Relaxed structures: PbSiCTe

Hydrostatic pressure was applied to PbSiCTe. The atoms and the lattice relaxed at each pressure.

PbSiCTe (R3m), unstable to distortion according to a learned potential, relaxed in r2SCAN+rVV10:
{"group": "R3m", "cell": {"a": 3.811, "c": 25.371}, "sites": [["C", "3a", 0, 0, 0.5243], ["Pb", "3a", 0, 0, 0.1505], ["Si", "3a", 0, 0, 0.5926], ["Te", "3a", 0, 0, 0.9827]]}

PbSiCTe (R3m), at 1 GPa, relaxed in r2SCAN+rVV10:
{"group": "R3m", "cell": {"a": 3.784, "c": 24.73}, "sites": [["C", "3a", 0, 0, 0.5233], ["Pb", "3a", 0, 0, 0.1484], ["Si", "3a", 0, 0, 0.5933], ["Te", "3a", 0, 0, 0.9851]]}

PbSiCTe (R3m), at 1 GPa, relaxed in rVV10:
{"group": "R3m", "cell": {"a": 3.863, "c": 24.517}, "sites": [["C", "3a", 0, 0, 0.5225], ["Pb", "3a", 0, 0, 0.147], ["Si", "3a", 0, 0, 0.5937], ["Te", "3a", 0, 0, 0.9868]]}

PbSiCTe (R3m), at 2 GPa, relaxed in r2SCAN+rVV10:
{"group": "R3m", "cell": {"a": 3.759, "c": 24.342}, "sites": [["C", "3a", 0, 0, 0.4773], ["Pb", "3a", 0, 0, 0.8529], ["Si", "3a", 0, 0, 0.4063], ["Te", "3a", 0, 0, 0.0134]]}

PbSiCTe (R3m), at 2 GPa, relaxed in rVV10:
{"group": "R3m", "cell": {"a": 3.834, "c": 24.201}, "sites": [["C", "3a", 0, 0, 0.522], ["Pb", "3a", 0, 0, 0.1459], ["Si", "3a", 0, 0, 0.5941], ["Te", "3a", 0, 0, 0.988]]}

PbSiCTe (R3m), at 3 GPa, relaxed in r2SCAN+rVV10:
{"group": "R3m", "cell": {"a": 3.736, "c": 24.061}, "sites": [["C", "3a", 0, 0, 0.5222], ["Pb", "3a", 0, 0, 0.1461], ["Si", "3a", 0, 0, 0.5939], ["Te", "3a", 0, 0, 0.9877]]}

PbSiCTe (R3m), at 3 GPa, relaxed in rVV10:
{"group": "R3m", "cell": {"a": 3.808, "c": 23.936}, "sites": [["C", "3a", 0, 0, 0.5216], ["Pb", "3a", 0, 0, 0.145], ["Si", "3a", 0, 0, 0.5943], ["Te", "3a", 0, 0, 0.9892]]}
